Relaxed structures from a DFT study of Ce on Si's site in Si3N4 (P63/m)

They can include metastable forms and reference structures, such as a clean host or a free molecule. Learned potentials proposed many of the starting structures, and made any amorphous part.

A periodic cell (CeN96Si71), relaxed in r2SCAN:
168
Lattice="0 13.1731 0 11.4083 6.5866 0 -3.8028 6.5866 -11.6244" pbc="T T T"
N -2.228 8.46 -10.901
N 1.02 10.988 -10.902
N 3.808 11.002 -10.896
Si 5.402 11.684 -10.9
Si -2.133 11.801 -10.905
Si 2.412 12.015 -10.904
N 5.225 13.427 -10.902
N -2.248 13.51 -10.912
N 1.311 15.116 -10.909
Si -0.237 15.877 -10.916
Ce 7.207 15.9 -10.899
N 4.904 17.512 -10.898
N -2.793 17.626 -10.901
N 0.008 17.581 -10.904
N 7.656 17.961 -10.895
Si 1.595 18.251 -10.894
Si -1.37 18.625 -10.901
Si 6.18 18.752 -10.894
N 1.412 19.972 -10.887
N 5.199 21.785 -10.89
Si 3.605 22.455 -10.883
N -1.363 11.225 -9.461
N 2.379 12.961 -9.452
Si 2.148 14.679 -9.462
N 3.723 15.357 -9.46
N 2.445 17.801 -9.452
N -1.374 6.36 -9.419
Si -1.531 8.079 -9.417
N 0.04 8.789 -9.395
Si 0.213 10.5 -9.443
N 6.225 11.231 -9.436
Si -2.408 14.384 -9.449
N -1.033 15.42 -9.447
Si 4.012 17.058 -9.435
N 6.092 19.613 -9.41
Si 1.404 20.915 -9.433
Si 6.007 21.336 -9.423
N 2.807 21.924 -9.443
N 7.604 21.988 -9.442
Si 7.815 23.707 -9.443
Si 5.047 14.265 -9.348
N 6.364 15.261 -9.068
Si -1.372 5.424 -7.973
N -2.432 8.553 -7.98
Si 3.58 9.247 -7.98
N 1.01 11.004 -7.991
N 3.774 10.95 -7.995
N 8.621 11.01 -7.982
Si 5.363 11.611 -7.968
Si -2.23 11.65 -8.02
Si 2.415 12.013 -7.994
N -2.416 13.381 -8.029
N 1.355 15.133 -8.001
Si -0.208 15.869 -8.01
N 7.578 17.54 -8.016
N 0.019 17.573 -7.977
N 4.799 17.586 -7.986
Si 1.608 18.245 -7.989
Si 6.195 18.608 -7.993
N 1.425 19.964 -7.985
N 5.183 21.772 -7.968
N 5.075 13.301 -7.917
Si 7.365 15.811 -7.852
N -1.397 11.194 -6.564
Si 2.212 14.685 -6.559
N -1.031 15.344 -6.59
Si 8.977 20.907 -6.569
N -1.406 6.378 -6.524
Si 1.371 7.735 -6.532
Si -1.597 8.102 -6.523
N 2.776 8.746 -6.535
N -0.007 8.779 -6.528
Si 0.195 10.497 -6.548
Si 7.812 10.497 -6.535
N 6.223 11.188 -6.524
N 2.374 12.962 -6.547
Si 5.168 14.303 -6.501
N 3.802 15.362 -6.55
Si 4.007 17.076 -6.533
N 2.426 17.782 -6.532
N 6.186 19.548 -6.537
Si 6.012 21.278 -6.531
N 7.603 21.953 -6.542
N 6.586 15.3 -6.413
Si -0.208 15.835 -5.16
N -0.007 4.38 -5.088
Si 1.584 5.059 -5.083
Si -1.386 5.425 -5.077
N 1.401 6.782 -5.082
N 5.172 8.552 -5.084
Si 3.586 9.252 -5.092
N 1.005 10.998 -5.098
N 3.79 10.967 -5.096
N 8.618 10.999 -5.084
Si 5.382 11.64 -5.073
Si 2.411 12.013 -5.099
N 5.187 13.359 -5.05
N 1.381 15.147 -5.115
N 8.988 15.142 -5.063
N 7.593 17.549 -5.076
N 4.808 17.579 -5.082
Si 9.184 18.226 -5.105
Si 6.212 18.595 -5.086
N 8.992 19.945 -5.131
Si 7.398 15.829 -5.011
N -1.022 15.307 -3.76
N 2.39 12.965 -3.652
Si 2.206 14.689 -3.656
N 10.025 17.774 -3.654
Si 8.969 20.893 -3.68
N 2.41 4.611 -3.624
N 6.178 6.374 -3.64
Si 1.378 7.736 -3.635
Si 6.007 8.097 -3.636
N 0.004 8.779 -3.628
N 2.774 8.762 -3.644
N 7.599 8.776 -3.639
Si 0.206 10.496 -3.644
Si 7.809 10.491 -3.637
N 6.226 11.19 -3.627
N 9.996 12.962 -3.624
Si 5.173 14.318 -3.611
Si 9.825 14.692 -3.622
N 6.58 15.325 -3.583
N 3.797 15.365 -3.642
Si 4 17.083 -3.63
Si -0.239 2.639 -2.321
N 8.876 19.889 -2.265
N -0.024 4.367 -2.153
Si 1.576 5.066 -2.168
Si 6.218 5.425 -2.189
N 1.396 6.797 -2.172
N 5.151 8.542 -2.195
Si 3.59 9.282 -2.209
N 1.015 11.01 -2.196
N 3.818 10.986 -2.208
N 8.604 10.998 -2.183
Si 5.408 11.656 -2.173
Si 2.43 12.012 -2.204
Si 10.001 12.02 -2.171
N 5.224 13.374 -2.16
N 1.372 15.14 -2.197
N 8.99 15.187 -2.186
Si 7.387 15.832 -2.152
N 7.578 17.536 -2.171
N 4.813 17.59 -2.188
Si 9.166 18.199 -2.21
N 10.169 8.672 -1.105
Si 8.85 7.679 -0.831
N 2.771 8.835 -0.763
N 2.427 12.947 -0.758
N 9.898 13.027 -0.753
Si 2.272 14.666 -0.76
N 3.844 15.375 -0.774
Si 4.016 3.914 -0.736
N 2.439 4.639 -0.725
N 6.182 6.375 -0.732
Si 1.396 7.8 -0.75
Si 5.948 8.093 -0.732
N 0 8.815 -0.731
N 7.524 8.77 -0.726
Si 0.209 10.534 -0.735
Si 7.813 10.471 -0.736
N 6.246 11.213 -0.712
Si 5.206 14.328 -0.715
Si 9.812 14.749 -0.732
N 6.61 15.336 -0.696
N 10.027 17.819 -0.741

A periodic cell (CeN96Si71, charge +2, atomic moments summing to 1.4 μB), relaxed in r2SCAN:
168
Lattice="0 13.1731 0 11.4083 6.5866 0 -3.8028 6.5866 -11.6244" pbc="T T T"
N -2.24 8.596 -10.896
N 1.029 11.013 -10.899
N 3.767 10.955 -10.901
Si 5.322 11.605 -10.9
Si -2.075 11.683 -10.9
Si 2.412 12.033 -10.901
N -2.333 13.395 -10.901
N 5.136 13.368 -10.899
Ce 7.54 13.762 -10.901
N 1.336 15.114 -10.9
Si -0.222 15.841 -10.897
N 0.022 17.554 -10.894
N 4.8 17.567 -10.899
N -2.802 17.671 -10.899
N 7.642 17.815 -10.9
Si 1.61 18.242 -10.895
Si -1.304 18.603 -10.895
Si 6.105 18.658 -10.898
N 1.406 19.96 -10.896
N 5.211 21.779 -10.898
Si 3.601 22.411 -10.899
N -1.453 6.407 -9.45
N 6.259 11.295 -9.461
N 7.611 21.964 -9.46
Si -1.466 8.179 -9.423
N 0.104 8.804 -9.415
Si 0.266 10.515 -9.431
N -1.329 11.2 -9.441
N 2.399 12.968 -9.445
Si -2.415 14.339 -9.432
Si 5.057 14.321 -9.371
Si 2.163 14.685 -9.441
N 6.573 15.084 -9.355
N -1.035 15.377 -9.439
N 3.739 15.384 -9.449
Si 3.991 17.084 -9.438
N 2.421 17.797 -9.438
N 6.142 19.571 -9.444
Si 1.439 20.899 -9.435
Si 6.014 21.3 -9.44
N 2.835 21.9 -9.445
Si 7.822 23.672 -9.435
N 7.59 17.533 -8.125
Si -1.393 5.44 -7.976
N -2.38 8.577 -8.003
Si 3.602 9.249 -7.984
N 1.039 11.011 -7.977
N 3.803 10.958 -8.007
N 8.613 11.01 -7.991
Si -2.21 11.641 -8.011
Si 5.374 11.654 -7.968
Si 2.44 12.026 -7.98
N -2.41 13.368 -8.003
N 1.354 15.14 -7.986
Si 7.395 15.778 -8.044
Si -0.218 15.86 -7.979
N -0.012 17.578 -7.992
N 4.812 17.569 -7.997
Si 1.586 18.24 -7.98
Si 6.203 18.592 -8.004
N 1.411 19.959 -7.987
N 5.2 21.752 -7.989
N 5.075 13.344 -7.942
N -1.387 11.194 -6.556
N 6.202 19.541 -6.558
N -1.412 6.383 -6.529
Si 1.386 7.74 -6.534
Si -1.582 8.111 -6.53
N 0.008 8.782 -6.534
N 2.791 8.751 -6.541
Si 0.211 10.5 -6.54
Si 7.811 10.498 -6.53
N 6.23 11.207 -6.536
N 2.388 12.97 -6.531
Si 5.177 14.33 -6.52
Si 2.208 14.693 -6.534
N 6.607 15.324 -6.548
N -1.027 15.355 -6.536
N 3.799 15.373 -6.538
Si 4.004 17.083 -6.535
N 2.418 17.783 -6.533
Si 8.987 20.912 -6.544
Si 6.022 21.271 -6.539
N 7.608 21.955 -6.549
Si 1.587 5.063 -5.077
Si -1.386 5.427 -5.075
N 1.408 6.786 -5.085
N 5.177 8.55 -5.094
Si 3.593 9.258 -5.089
N 1.011 11.003 -5.087
N 3.798 10.976 -5.087
N 8.618 11 -5.082
Si 5.388 11.657 -5.08
Si 2.417 12.02 -5.084
N 5.21 13.379 -5.073
N 1.376 15.148 -5.084
N 8.99 15.139 -5.08
Si -0.212 15.836 -5.074
Si 7.401 15.834 -5.098
N 4.812 17.59 -5.09
N 7.602 17.557 -5.122
Si 9.193 18.239 -5.1
Si 6.219 18.6 -5.097
N 9.015 19.961 -5.103
N -0.006 4.386 -5.049
Si 8.979 20.914 -3.655
N 2.416 4.608 -3.62
N 6.196 6.379 -3.649
Si 1.384 7.736 -3.637
Si 6.01 8.102 -3.642
N 0.007 8.779 -3.625
N 2.778 8.765 -3.636
N 7.6 8.784 -3.641
Si 0.207 10.496 -3.642
Si 7.806 10.495 -3.635
N 6.223 11.197 -3.631
N 2.387 12.975 -3.631
N 10.004 12.956 -3.616
Si 5.189 14.331 -3.63
Si 2.218 14.701 -3.637
Si 9.828 14.687 -3.633
N -1.003 15.328 -3.623
N 6.599 15.34 -3.637
N 3.809 15.373 -3.633
Si 4.014 17.089 -3.635
N 10.033 17.79 -3.642
Si 1.592 5.055 -2.165
Si 6.243 5.437 -2.198
N 1.397 6.782 -2.176
N 5.153 8.549 -2.192
Si 3.582 9.274 -2.191
N 1.007 11.01 -2.18
N 3.791 10.991 -2.169
N 8.617 10.981 -2.175
Si 5.389 11.656 -2.185
Si 2.411 12.028 -2.189
Si 10.007 12.005 -2.168
N 5.215 13.376 -2.179
N 1.418 15.164 -2.163
N 9.003 15.164 -2.184
Si 7.406 15.834 -2.192
N 7.606 17.543 -2.174
N 4.84 17.6 -2.197
Si 9.177 18.239 -2.209
N 8.88 19.929 -2.232
Si -0.214 2.606 -2.124
N -0.015 4.36 -2.048
Si 8.858 7.734 -0.804
N 10.371 8.501 -0.814
N 3.906 15.392 -0.754
Si 4.069 3.929 -0.742
N 2.473 4.613 -0.735
N 6.203 6.382 -0.735
Si 1.389 7.752 -0.744
Si 5.963 8.098 -0.736
N 0.005 8.789 -0.714
N 2.768 8.79 -0.73
N 7.54 8.796 -0.727
Si 0.216 10.497 -0.737
Si 7.792 10.496 -0.735
N 6.223 11.212 -0.728
N 2.349 12.994 -0.714
N 9.944 12.984 -0.729
Si 5.242 14.314 -0.731
Si 9.817 14.713 -0.732
Si 2.336 14.766 -0.745
N 6.638 15.314 -0.728
N 10.061 17.879 -0.716

A periodic cell (CeN96Si71, charge -2, atomic moments summing to 1.3 μB), relaxed in r2SCAN:
168
Lattice="0 13.1731 0 11.4083 6.5866 0 -3.8028 6.5866 -11.6244" pbc="T T T"
N -2.215 8.46 -10.899
N 1.032 10.973 -10.9
N 3.792 10.97 -10.895
Si 5.386 11.648 -10.901
Si -2.116 11.827 -10.897
Si 2.415 12.01 -10.904
N 5.174 13.354 -10.906
N -2.125 13.552 -10.91
N 1.305 15.118 -10.909
Si -0.233 15.892 -10.916
Ce 7.128 15.989 -10.914
N -2.791 17.637 -10.899
N 0.005 17.595 -10.904
N 4.847 17.585 -10.897
N 7.692 18.12 -10.858
Si 1.596 18.255 -10.895
Si -1.371 18.645 -10.899
Si 6.184 18.763 -10.893
N 1.411 19.976 -10.889
N 5.212 21.799 -10.887
Si 3.604 22.432 -10.881
N -1.33 11.249 -9.451
N 2.359 12.96 -9.455
Si 2.159 14.683 -9.464
N 3.72 15.368 -9.455
N -1.365 6.369 -9.41
Si -1.545 8.098 -9.434
N 0.049 8.79 -9.381
Si 0.222 10.499 -9.439
N 6.223 11.209 -9.436
Si 5.094 14.308 -9.42
Si -2.381 14.394 -9.449
N -1.028 15.459 -9.438
Si 4.011 17.066 -9.447
N 2.43 17.803 -9.445
N 6.048 19.632 -9.395
Si 1.4 20.914 -9.43
Si 6.015 21.339 -9.418
N 2.818 21.901 -9.436
N 7.619 21.986 -9.444
Si 7.818 23.708 -9.442
N 6.416 15.185 -8.997
Si -1.367 5.436 -7.97
N -2.388 8.573 -7.959
Si 3.591 9.247 -7.982
N 3.777 10.947 -8
N 1.028 10.996 -7.984
N 8.624 11.02 -7.981
Si 5.36 11.632 -7.98
Si -2.228 11.654 -8.027
Si 2.425 12.018 -7.997
N -2.402 13.392 -8.026
N 1.356 15.135 -8.001
Si -0.199 15.883 -8.006
N 0.022 17.584 -7.962
N 4.794 17.593 -7.987
N 7.585 17.55 -7.992
Si 1.611 18.25 -7.984
Si 6.198 18.605 -8.006
N 1.429 19.967 -7.976
N 5.197 21.791 -7.96
N 5.039 13.304 -7.945
Si 7.397 15.806 -7.858
N -1.385 11.211 -6.559
Si 2.228 14.691 -6.566
N -1.022 15.355 -6.591
N 3.815 15.368 -6.553
Si 8.988 20.914 -6.56
N -1.397 6.383 -6.514
Si 1.383 7.74 -6.526
Si -1.577 8.109 -6.515
N 2.792 8.743 -6.533
N 0.013 8.786 -6.507
Si 0.202 10.506 -6.545
Si 7.813 10.506 -6.536
N 6.227 11.2 -6.534
N 2.372 12.966 -6.549
Si 5.191 14.312 -6.545
Si 4.016 17.079 -6.538
N 2.432 17.787 -6.527
N 6.189 19.553 -6.539
Si 6.022 21.281 -6.53
N 7.611 21.961 -6.54
N 6.609 15.308 -6.4
Si -0.193 15.839 -5.163
N 0.003 4.387 -5.089
Si 1.594 5.062 -5.076
Si -1.378 5.429 -5.067
N 1.413 6.788 -5.075
N 5.184 8.559 -5.081
Si 3.599 9.259 -5.095
N 1.01 11.004 -5.091
N 3.797 10.974 -5.106
N 8.62 11.007 -5.084
Si 5.387 11.656 -5.085
Si 2.416 12.019 -5.103
N 5.197 13.37 -5.07
N 1.401 15.158 -5.124
N 9.007 15.153 -5.055
N 4.816 17.586 -5.085
N 7.604 17.558 -5.064
Si 9.192 18.244 -5.101
Si 6.221 18.6 -5.089
N 8.999 19.961 -5.118
Si 7.414 15.836 -5.008
N -1 15.31 -3.777
N 2.398 12.972 -3.659
Si 2.225 14.699 -3.661
N 3.816 15.372 -3.659
N 2.423 4.622 -3.618
N 6.175 6.377 -3.641
Si 1.388 7.742 -3.628
Si 6.02 8.101 -3.632
N 0.014 8.785 -3.619
N 2.78 8.773 -3.65
N 7.609 8.784 -3.64
Si 0.207 10.505 -3.638
Si 7.812 10.498 -3.633
N 6.226 11.196 -3.638
N 10.003 12.965 -3.615
Si 5.187 14.323 -3.628
Si 9.835 14.693 -3.614
N 6.598 15.324 -3.581
Si 4.011 17.089 -3.631
N 10.031 17.789 -3.648
Si 8.989 20.902 -3.641
Si -0.213 2.634 -2.32
N -0.016 4.375 -2.161
Si 1.58 5.067 -2.152
Si 6.227 5.43 -2.187
N 1.416 6.807 -2.166
N 5.15 8.542 -2.199
Si 3.599 9.297 -2.216
N 1.019 11.021 -2.194
N 3.821 10.998 -2.226
N 8.591 11.014 -2.184
Si 5.411 11.663 -2.181
Si 2.434 12.025 -2.204
N 5.228 13.379 -2.174
N 1.408 15.156 -2.214
N 9.005 15.204 -2.186
N 7.58 17.533 -2.165
N 4.828 17.586 -2.191
Si 9.162 18.217 -2.2
N 8.839 19.889 -2.243
Si 10.003 12.013 -2.15
Si 7.397 15.831 -2.148
N 10.186 8.622 -1.194
Si 8.883 7.718 -0.769
N 2.777 8.874 -0.774
N 2.438 12.956 -0.763
N 9.869 13.045 -0.763
N 3.853 15.378 -0.788
Si 4.024 3.913 -0.735
N 2.466 4.66 -0.723
N 6.162 6.373 -0.729
Si 1.425 7.81 -0.741
Si 5.953 8.096 -0.731
N 0.017 8.814 -0.723
N 7.513 8.78 -0.732
Si 0.214 10.536 -0.732
Si 7.813 10.477 -0.723
N 6.231 11.215 -0.72
Si 5.202 14.328 -0.723
Si 2.26 14.685 -0.741
Si 9.823 14.755 -0.73
N 6.621 15.313 -0.699
N 10.025 17.795 -0.742

A periodic cell (CeN96Si71, charge -3, atomic moments summing to 0.9 μB), relaxed in r2SCAN:
168
Lattice="0 13.1731 0 11.4083 6.5866 0 -3.8028 6.5866 -11.6244" pbc="T T T"
N -2.098 8.46 -10.994
N 1.046 11.01 -10.894
N 3.834 11.035 -10.865
Si 5.422 11.743 -10.858
Si -2.127 11.815 -10.891
Si 2.429 12.039 -10.887
N -2.191 13.543 -10.883
N 1.321 15.121 -10.896
Si -0.216 15.895 -10.903
N 0.04 17.588 -10.917
N 4.893 17.557 -10.853
N -2.775 17.652 -10.88
N 7.688 17.996 -10.91
Si 1.62 18.27 -10.88
Si -1.336 18.634 -10.912
Si 6.222 18.74 -10.859
N 1.46 19.992 -10.887
Si 3.643 22.486 -10.863
N 5.246 13.473 -10.826
N 5.231 21.818 -10.835
Ce 7.297 15.826 -10.634
Si -1.434 8.065 -9.536
N 0.117 8.813 -9.436
Si 0.228 10.522 -9.434
N -1.334 11.268 -9.44
N 6.235 11.266 -9.395
N 2.369 12.98 -9.435
Si -2.391 14.416 -9.426
Si 2.152 14.7 -9.44
N 3.715 15.386 -9.427
N -1.037 15.482 -9.434
Si 4.019 17.084 -9.401
N 2.438 17.826 -9.421
N -1.294 19.522 -9.447
N 6.105 19.63 -9.377
Si 1.448 20.935 -9.429
Si 6.021 21.343 -9.376
N 2.855 21.926 -9.427
N 7.615 22.016 -9.406
Si 7.826 23.739 -9.415
Si 5.085 14.333 -9.241
N 6.344 15.273 -8.787
N -2.38 8.534 -8.242
N 3.768 10.949 -7.972
N 1.021 11.02 -7.977
N 8.628 11.053 -7.961
Si -2.238 11.676 -8.001
Si 2.42 12.03 -7.979
N -2.39 13.426 -8.003
N 1.304 15.143 -8.001
Si -0.231 15.931 -7.986
N 4.779 17.638 -7.952
N 7.591 17.573 -7.99
Si 1.601 18.287 -7.963
Si 6.219 18.606 -7.963
N 1.414 20.005 -7.966
Si -1.379 5.514 -7.942
Si 3.578 9.249 -7.948
Si 5.348 11.636 -7.933
N 4.964 13.291 -7.855
N 0.007 17.627 -7.94
N 5.189 21.79 -7.925
Si 7.508 15.779 -7.57
Si 2.14 14.703 -6.552
N -1.042 15.406 -6.555
N -1.485 6.489 -6.513
Si 1.264 7.797 -6.518
Si -1.869 8.327 -6.544
N -0.103 8.845 -6.521
N 2.739 8.757 -6.514
Si 0.182 10.528 -6.534
Si 7.82 10.54 -6.509
N 6.222 11.213 -6.496
N -1.371 11.289 -6.539
N 2.335 12.979 -6.532
N 3.697 15.387 -6.541
Si 4.001 17.09 -6.511
N 2.418 17.823 -6.51
N 6.203 19.576 -6.511
Si 8.989 20.943 -6.537
Si 6.028 21.295 -6.5
N 7.612 21.99 -6.513
Si 5.056 14.323 -6.449
N 6.335 15.377 -6.268
Si 7.529 15.824 -5.151
N -0.019 4.444 -5.085
Si 1.578 5.104 -5.066
Si -1.396 5.523 -5.074
N 1.374 6.828 -5.064
N 5.175 8.572 -5.062
Si 3.579 9.258 -5.085
N 1.012 11.007 -5.075
N 3.785 10.971 -5.092
N 8.625 11.044 -5.057
Si 2.41 12.026 -5.091
N 1.343 15.169 -5.099
Si -0.228 15.901 -5.113
N 4.796 17.638 -5.07
Si 9.19 18.272 -5.078
Si 6.236 18.603 -5.067
N 9.015 20 -5.088
Si 5.374 11.659 -5.045
N 5.122 13.353 -5.004
N 7.618 17.593 -5.031
N 9.052 15.112 -4.851
N 2.393 12.982 -3.653
Si 2.228 14.714 -3.674
N -1.015 15.364 -3.699
N 3.822 15.392 -3.656
N 2.423 4.649 -3.614
N 6.196 6.402 -3.622
Si 1.399 7.757 -3.604
Si 6.023 8.118 -3.617
N 2.804 8.766 -3.623
N 7.61 8.807 -3.617
Si 0.213 10.519 -3.619
Si 7.83 10.522 -3.609
N 6.24 11.206 -3.611
N 10.046 12.965 -3.557
Si 5.243 14.374 -3.61
N 6.644 15.358 -3.582
Si 4.017 17.112 -3.626
N 10.052 17.831 -3.621
Si 8.992 20.935 -3.625
N 0.05 8.807 -3.548
Si 9.885 14.684 -3.494
Si -0.206 2.659 -2.233
N 4.834 4.455 -2.186
Si 6.248 5.447 -2.177
N 5.176 8.56 -2.171
Si 3.619 9.3 -2.195
N 1.034 11.029 -2.172
N 3.846 11 -2.219
N 8.621 11.021 -2.152
Si 5.433 11.685 -2.158
Si 2.453 12.021 -2.212
N 5.272 13.399 -2.154
N 1.414 15.156 -2.225
Si 7.432 15.852 -2.163
Si 9.19 18.247 -2.172
N 8.908 19.939 -2.205
N 0.015 4.389 -2.148
Si 1.598 5.083 -2.144
N 1.428 6.818 -2.142
Si 10.039 12.019 -2.124
N 9.043 15.23 -2.089
N 7.611 17.569 -2.138
N 10.228 8.729 -1.012
Si 8.929 7.745 -0.754
N 2.793 8.864 -0.753
N 2.488 12.946 -0.78
Si 2.339 14.675 -0.822
N 3.914 15.397 -0.831
Si 4.048 3.934 -0.732
N 2.486 4.676 -0.713
N 6.198 6.395 -0.716
Si 1.425 7.819 -0.72
Si 5.984 8.112 -0.711
N 0.029 8.833 -0.677
N 7.552 8.792 -0.694
Si 7.846 10.489 -0.693
Si 0.224 10.556 -0.708
N 6.266 11.224 -0.698
N 9.907 13.039 -0.713
Si 5.267 14.358 -0.718
Si 9.84 14.757 -0.661
N 6.662 15.368 -0.677
N 10.053 17.864 -0.7

A periodic cell (CeN96Si71, charge -1, atomic moments summing to 0.9 μB), relaxed in r2SCAN:
168
Lattice="0 13.1731 0 11.4083 6.5866 0 -3.8028 6.5866 -11.6244" pbc="T T T"
N -2.157 8.451 -10.9
N 1.026 10.982 -10.901
N 3.811 11.002 -10.895
Si 5.402 11.697 -10.901
Si -2.146 11.8 -10.901
Si 2.413 12.013 -10.904
N 5.216 13.431 -10.904
N -2.209 13.521 -10.912
N 1.295 15.109 -10.909
Ce 7.208 15.85 -10.914
Si -0.241 15.885 -10.917
N 4.88 17.539 -10.898
N -2.791 17.635 -10.901
N 0.008 17.586 -10.905
N 7.662 17.998 -10.882
Si 1.597 18.251 -10.894
Si -1.367 18.637 -10.9
Si 6.191 18.743 -10.893
N 1.417 19.974 -10.887
N 5.209 21.793 -10.888
Si 3.615 22.455 -10.881
N -1.352 11.233 -9.456
N 2.371 12.959 -9.453
Si -2.4 14.387 -9.451
Si 2.143 14.678 -9.465
N 3.707 15.36 -9.464
N -1.361 6.359 -9.41
Si -1.516 8.083 -9.418
N 0.061 8.791 -9.372
Si 0.216 10.501 -9.44
N 6.227 11.235 -9.437
N -1.035 15.436 -9.444
Si 4.015 17.059 -9.441
N 2.44 17.799 -9.45
N 6.081 19.619 -9.406
Si 1.414 20.915 -9.431
Si 6.013 21.334 -9.422
N 2.821 21.917 -9.442
N 7.61 21.991 -9.442
Si 7.817 23.71 -9.444
Si 5.048 14.283 -9.348
N 6.32 15.279 -9.01
Si -1.367 5.426 -7.969
N -2.423 8.557 -7.977
Si 3.588 9.245 -7.98
N 3.776 10.947 -7.996
N 1.017 11.004 -7.987
N 8.623 11.014 -7.981
Si 5.362 11.615 -7.971
Si -2.231 11.651 -8.022
Si 2.419 12.014 -7.994
N -2.411 13.385 -8.029
N 1.353 15.13 -8.001
Si -0.205 15.874 -8.01
N 7.581 17.548 -7.99
N 0.022 17.576 -7.97
N 4.791 17.601 -7.986
Si 1.612 18.244 -7.988
Si 6.198 18.609 -7.995
N 1.434 19.963 -7.981
N 5.192 21.78 -7.964
N 5.055 13.295 -7.916
Si 7.364 15.812 -7.855
N -1.391 11.201 -6.561
Si 2.222 14.688 -6.563
N -1.028 15.348 -6.594
N 3.811 15.366 -6.554
Si 8.982 20.909 -6.567
N -1.402 6.381 -6.52
Si 1.375 7.737 -6.531
Si -1.594 8.106 -6.522
N 2.782 8.744 -6.535
N -0.001 8.78 -6.519
Si 0.198 10.5 -6.547
Si 7.814 10.5 -6.534
N 6.226 11.191 -6.527
N 2.376 12.964 -6.548
Si 5.181 14.309 -6.513
Si 4.012 17.081 -6.536
N 2.428 17.782 -6.529
N 6.187 19.552 -6.535
Si 6.018 21.28 -6.529
N 7.607 21.956 -6.54
N 6.601 15.299 -6.398
Si -0.2 15.836 -5.165
N -0.003 4.382 -5.092
Si 1.587 5.059 -5.081
Si -1.381 5.428 -5.074
N 1.406 6.784 -5.08
N 5.177 8.556 -5.082
Si 3.591 9.255 -5.094
N 1.008 11 -5.096
N 3.793 10.969 -5.102
N 8.619 11.004 -5.083
Si 5.384 11.646 -5.077
Si 2.414 12.016 -5.102
N 5.191 13.362 -5.055
N 8.997 15.149 -5.058
N 1.392 15.152 -5.122
N 4.812 17.582 -5.083
N 7.598 17.553 -5.066
Si 9.187 18.233 -5.104
Si 6.216 18.598 -5.086
N 8.994 19.951 -5.129
Si 7.406 15.832 -5.005
N -1.007 15.303 -3.774
N 2.394 12.968 -3.656
Si 2.209 14.693 -3.657
N 3.803 15.366 -3.65
N 10.029 17.779 -3.652
Si 8.981 20.9 -3.67
N 2.415 4.614 -3.623
N 6.177 6.376 -3.64
Si 1.382 7.737 -3.632
Si 6.013 8.1 -3.634
N 0.01 8.782 -3.625
N 2.776 8.766 -3.648
N 7.604 8.781 -3.637
Si 0.209 10.5 -3.642
Si 7.811 10.497 -3.634
N 6.225 11.19 -3.632
N 10 12.966 -3.623
Si 5.178 14.319 -3.615
Si 9.832 14.693 -3.619
N 6.588 15.324 -3.579
Si 4.004 17.084 -3.631
Si -0.241 2.639 -2.316
N 8.851 19.881 -2.27
N -0.022 4.374 -2.169
Si 1.575 5.064 -2.163
Si 6.222 5.427 -2.19
N 1.404 6.801 -2.17
N 5.146 8.539 -2.197
Si 3.591 9.287 -2.212
N 1.017 11.014 -2.196
N 3.821 10.988 -2.218
N 8.592 11.018 -2.185
Si 5.411 11.657 -2.175
Si 2.434 12.014 -2.206
Si 10.003 12.02 -2.166
N 5.233 13.374 -2.164
N 1.379 15.14 -2.2
N 8.999 15.194 -2.185
N 7.578 17.533 -2.168
N 4.817 17.593 -2.191
Si 9.163 18.202 -2.209
Si 7.394 15.83 -2.148
N 10.106 8.696 -1.177
Si 8.843 7.694 -0.836
N 2.769 8.851 -0.768
N 2.442 12.946 -0.765
N 9.891 13.031 -0.755
Si 2.288 14.671 -0.758
N 3.865 15.378 -0.796
Si 4.018 3.916 -0.737
N 2.447 4.645 -0.724
N 6.174 6.373 -0.732
Si 1.404 7.801 -0.746
Si 5.939 8.092 -0.73
N 0.006 8.818 -0.729
N 7.503 8.773 -0.724
Si 0.211 10.538 -0.733
Si 7.816 10.471 -0.731
N 6.24 11.211 -0.714
Si 5.216 14.329 -0.718
Si 9.819 14.747 -0.73
N 6.624 15.329 -0.692
N 10.029 17.822 -0.741
